Relaxed structures: Y2ScInN4

One point defect at a time was put into Y2ScInN4: Sc vacancy (site 1 of 2); Y vacancy (site 1 of 2); Y vacancy (site 2 of 2). The perfect cell has 32 atoms. Its lattice was held, and the atoms relaxed.

Y2ScInN4 (C2/m), relaxed in r2SCAN:
{"group": "C2/m", "cell": {"a": 22.009, "b": 3.364, "c": 5.795, "beta": 95.67}, "sites": [["In", "4i", 0.122, 0, 0.3735], ["N", "4i", 0.0563, 0, 0.6898], ["N", "4i", 0.0576, 0.5, 0.1889], ["N", "4i", 0.1853, 0.5, 0.5603], ["N", "4i", 0.1867, 0, 0.0579], ["Sc", "2a", 0, 0, 0], ["Sc", "2d", 0, 0.5, 0.5], ["Y", "4i", 0.1211, 0.5, 0.8736], ["Y", "4i", 0.2498, 0.5, 0.2514]]}

Y2ScInN4 (C2/m), relaxed in r2SCAN+D3(BJ):
{"group": "C2/m", "cell": {"a": 21.93, "b": 3.353, "c": 5.774, "beta": 95.66}, "sites": [["In", "4i", 0.1219, 0, 0.3736], ["N", "4i", 0.0562, 0, 0.6896], ["N", "4i", 0.0575, 0.5, 0.1889], ["N", "4i", 0.1853, 0.5, 0.5603], ["N", "4i", 0.1867, 0, 0.058], ["Sc", "2a", 0, 0, 0], ["Sc", "2d", 0, 0.5, 0.5], ["Y", "4i", 0.121, 0.5, 0.8737], ["Y", "4i", 0.2499, 0.5, 0.2515]]}

A neutral Sc vacancy (site 1 of 2) in Y2ScInN4 (C2/m), 32-atom cell, spin-polarized, relaxed in r2SCAN:
{"group": "P-1", "cell": {"a": 6.701, "b": 6.701, "c": 11.132, "alpha": 89.51, "beta": 80.77, "gamma": 60.27}, "sites": [["In", "2i", 0.2459, 0.1263, 0.7616], ["In", "2i", 0.248, 0.3753, 0.2549], ["N", "2i", 0.1216, 0.9363, 0.6287], ["N", "2i", 0.1255, 0.4375, 0.6273], ["N", "2i", 0.1333, 0.6601, 0.1225], ["N", "2i", 0.1404, 0.2008, 0.1203], ["N", "2i", 0.3748, 0.318, 0.8867], ["N", "2i", 0.3766, 0.0608, 0.3722], ["N", "2i", 0.3775, 0.5647, 0.3736], ["N", "2i", 0.4011, 0.8053, 0.8775], ["Sc", "1c", 0, 0.5, 0], ["Sc", "1d", 0.5, 0, 0], ["Sc", "1e", 0.5, 0.5, 0], ["Y", "2i", 0.0009, 0.2492, 0.5003], ["Y", "2i", 0.2457, 0.6327, 0.7621], ["Y", "2i", 0.2484, 0.8736, 0.2374], ["Y", "2i", 0.4996, 0.2491, 0.5021]]}

A neutral Sc vacancy (site 1 of 2) in Y2ScInN4 (C2/m), 32-atom cell, spin-polarized, relaxed in PBEsol:
{"group": "P-1", "cell": {"a": 6.659, "b": 6.659, "c": 11.065, "alpha": 89.42, "beta": 80.67, "gamma": 60.32}, "sites": [["In", "2i", 0.2447, 0.1258, 0.763], ["In", "2i", 0.248, 0.3744, 0.2529], ["N", "2i", 0.1206, 0.9351, 0.6282], ["N", "2i", 0.1268, 0.4375, 0.6264], ["N", "2i", 0.1336, 0.6611, 0.1221], ["N", "2i", 0.1393, 0.1995, 0.1202], ["N", "2i", 0.3749, 0.3188, 0.8878], ["N", "2i", 0.3765, 0.06, 0.3729], ["N", "2i", 0.3784, 0.5658, 0.3739], ["N", "2i", 0.4, 0.8053, 0.878], ["Sc", "1c", 0, 0.5, 0], ["Sc", "1d", 0.5, 0, 0], ["Sc", "1e", 0.5, 0.5, 0], ["Y", "2i", 0.001, 0.2494, 0.5001], ["Y", "2i", 0.2454, 0.6337, 0.7627], ["Y", "2i", 0.2476, 0.8736, 0.2368], ["Y", "2i", 0.4995, 0.2493, 0.5023]]}

A neutral Sc vacancy (site 1 of 2) in Y2ScInN4 (C2/m), 32-atom cell, spin-polarized, relaxed in r2SCAN+D3(BJ):
{"group": "P-1", "cell": {"a": 6.677, "b": 6.677, "c": 11.092, "alpha": 89.51, "beta": 80.78, "gamma": 60.29}, "sites": [["In", "2i", 0.2458, 0.1263, 0.7617], ["In", "2i", 0.2481, 0.3752, 0.2546], ["N", "2i", 0.1217, 0.9364, 0.6287], ["N", "2i", 0.1254, 0.4374, 0.6275], ["N", "2i", 0.1333, 0.6608, 0.1221], ["N", "2i", 0.1404, 0.2007, 0.1202], ["N", "2i", 0.3745, 0.3178, 0.8867], ["N", "2i", 0.3768, 0.0608, 0.372], ["N", "2i", 0.3775, 0.5645, 0.3734], ["N", "2i", 0.4003, 0.8055, 0.878], ["Sc", "1c", 0, 0.5, 0], ["Sc", "1d", 0.5, 0, 0], ["Sc", "1e", 0.5, 0.5, 0], ["Y", "2i", 0.001, 0.2492, 0.5003], ["Y", "2i", 0.2454, 0.6328, 0.7623], ["Y", "2i", 0.2484, 0.8738, 0.2371], ["Y", "2i", 0.4996, 0.2491, 0.5021]]}

A neutral Y vacancy (site 1 of 2) in Y2ScInN4 (C2/m), 32-atom cell, spin-polarized, relaxed in r2SCAN:
31
Lattice="-0.5429 -3.3645 5.7699 0.5429 -3.3645 -5.7699 11.0044 1.6822 -0.0569" pbc="T T T"
Y 5.976 -1.698 -4.346
N 10.231 -1.603 -3.985
In 3.02 -3.369 -3.633
N 7.176 -3.364 -3.178
N 4.313 -1.665 -2.564
In 8.534 -1.687 -2.204
N 1.423 -3.358 -1.795
Y 5.56 -3.365 -1.486
Y 5.756 -0.001 -1.42
N 9.818 -3.365 -1.158
N 9.906 0 -1.206
Y 2.694 -5.057 -0.743
Y 2.736 -1.667 -0.713
N 6.857 -4.938 -0.432
N 6.855 -1.79 -0.429
Sc 10.916 -1.62 -0.044
Sc 10.903 1.615 -0.044
N 4.06 -3.364 0.331
N 4.097 -0.001 0.323
Y 8.27 -3.363 0.672
N 1.189 -5.045 1.094
N 1.136 -1.679 1.075
Y 5.447 -1.664 1.425
N 9.689 -1.763 1.787
In 2.492 -3.362 2.153
N 6.724 -3.364 2.513
Sc 10.619 0 2.755
Sc -0.218 -5.048 2.863
N 3.754 -1.7 3.196
In 7.993 -1.677 3.566
N 0.875 -3.372 3.974

A neutral Y vacancy (site 1 of 2) in Y2ScInN4 (C2/m), 32-atom cell, spin-polarized, relaxed in PBEsol (doubtful):
31
Lattice="-0.5449 -3.3455 5.7312 0.5449 -3.3455 -5.7312 10.9377 1.6728 -0.0666" pbc="T T T"
Y 5.958 -1.692 -4.319
N 10.181 -1.592 -3.968
In 3.004 -3.348 -3.611
N 7.125 -3.344 -3.174
N 4.293 -1.651 -2.545
In 8.48 -1.678 -2.192
N 1.41 -3.342 -1.772
Y 5.538 -3.348 -1.481
Y 5.733 -0.001 -1.412
N 9.853 0 -1.209
N 9.773 -3.345 -1.149
Y 2.681 -5.029 -0.74
Y 2.723 -1.659 -0.712
N 6.813 -4.91 -0.426
N 6.811 -1.781 -0.426
Sc 10.847 -1.608 -0.06
Sc 10.837 1.605 -0.062
N 4.03 -3.345 0.316
N 4.075 -0.001 0.303
Y 8.219 -3.345 0.66
N 1.178 -5.019 1.079
N 1.118 -1.67 1.064
Y 5.426 -1.65 1.413
N 9.635 -1.754 1.764
In 2.476 -3.345 2.133
N 6.669 -3.345 2.477
Sc 10.543 -0.002 2.723
Sc -0.236 -5.018 2.852
N 3.732 -1.694 3.173
In 7.937 -1.668 3.539
N 0.857 -3.348 3.958

A neutral Y vacancy (site 1 of 2) in Y2ScInN4 (C2/m), 32-atom cell, spin-polarized, relaxed in r2SCAN+D3(BJ):
31
Lattice="-0.5406 -3.3527 5.7483 0.5406 -3.3527 -5.7483 10.9646 1.6764 -0.0559" pbc="T T T"
Y 5.957 -1.692 -4.33
N 10.189 -1.6 -3.968
In 3.008 -3.357 -3.62
N 7.157 -3.352 -3.169
N 4.296 -1.659 -2.556
In 8.505 -1.681 -2.196
N 1.415 -3.346 -1.788
Y 5.542 -3.353 -1.482
Y 5.734 -0.001 -1.416
N 9.865 0 -1.196
N 9.787 -3.353 -1.149
Y 2.685 -5.04 -0.74
Y 2.725 -1.662 -0.711
N 6.837 -4.923 -0.432
N 6.836 -1.782 -0.429
Sc 10.877 -1.617 -0.042
Sc 10.864 1.612 -0.041
N 4.046 -3.353 0.329
N 4.08 0 0.322
Y 8.241 -3.352 0.671
N 1.181 -5.028 1.089
N 1.133 -1.674 1.074
Y 5.43 -1.658 1.419
N 9.649 -1.755 1.783
In 2.481 -3.349 2.144
N 6.699 -3.352 2.502
Sc 10.581 0 2.748
Sc -0.219 -5.031 2.853
N 3.741 -1.694 3.184
In 7.966 -1.672 3.552
N 0.869 -3.36 3.958

A neutral Y vacancy (site 2 of 2) in Y2ScInN4 (C2/m), 32-atom cell, spin-polarized, relaxed in r2SCAN:
31
Lattice="-0.5429 -3.3645 5.7699 0.5429 -3.3645 -5.7699 11.0044 1.6822 -0.0569" pbc="T T T"
Sc 0.541 -3.349 -5.742
N 10.129 -1.674 -4.029
In 3.078 -3.352 -3.641
N 7.347 -3.454 -3.179
Sc 11.265 -0.013 -2.951
Sc 0.309 -5.037 -2.864
N 4.207 -1.682 -2.527
In 8.475 -1.681 -2.216
N 1.375 -3.386 -1.79
Y 5.629 -3.343 -1.529
N 9.86 -3.356 -1.115
N 9.857 -0.01 -1.12
Y 2.658 -1.681 -0.751
Y 2.809 -5.045 -0.658
N 7.042 -5.048 -0.544
N 6.908 -1.681 -0.362
Sc 10.976 -1.695 -0.052
N 3.999 -3.255 0.254
N 4 -0.108 0.254
Y 8.201 -3.385 0.692
Y 8.22 0.017 0.698
N 1.163 -5.051 1.098
N 1.14 -1.681 1.097
Y 5.332 -1.68 1.398
N 9.605 -1.692 1.742
In 2.519 -3.374 2.131
N 6.796 -3.277 2.587
N 3.777 -1.681 3.22
In 8.112 -1.684 3.573
N 0.833 -3.343 3.983
Y 5.087 -3.383 4.244

A neutral Y vacancy (site 2 of 2) in Y2ScInN4 (C2/m), 32-atom cell, spin-polarized, relaxed in r2SCAN+D3(BJ):
31
Lattice="-0.5406 -3.3527 5.7483 0.5406 -3.3527 -5.7483 10.9646 1.6764 -0.0559" pbc="T T T"
Sc 0.539 -3.338 -5.721
N 10.094 -1.668 -4.011
In 3.065 -3.342 -3.627
N 7.317 -3.439 -3.169
Sc 0.305 -5.02 -2.854
Sc 11.225 -0.013 -2.939
N 4.193 -1.676 -2.521
In 8.445 -1.675 -2.207
N 1.372 -3.374 -1.784
Y 5.607 -3.331 -1.522
N 9.825 -3.344 -1.112
N 9.822 -0.01 -1.115
Y 2.798 -5.028 -0.654
Y 2.65 -1.675 -0.748
N 7.015 -5.03 -0.541
N 6.885 -1.675 -0.362
Sc 10.936 -1.689 -0.051
N 3.987 -3.245 0.256
N 3.987 -0.106 0.256
Y 8.171 -3.374 0.689
Y 8.189 0.018 0.695
N 1.157 -5.032 1.094
N 1.135 -1.676 1.092
Y 5.316 -1.674 1.397
N 9.571 -1.685 1.737
In 2.509 -3.361 2.124
N 6.769 -3.269 2.575
N 3.761 -1.675 3.209
In 8.081 -1.678 3.56
N 0.831 -3.332 3.967
Y 5.068 -3.372 4.228
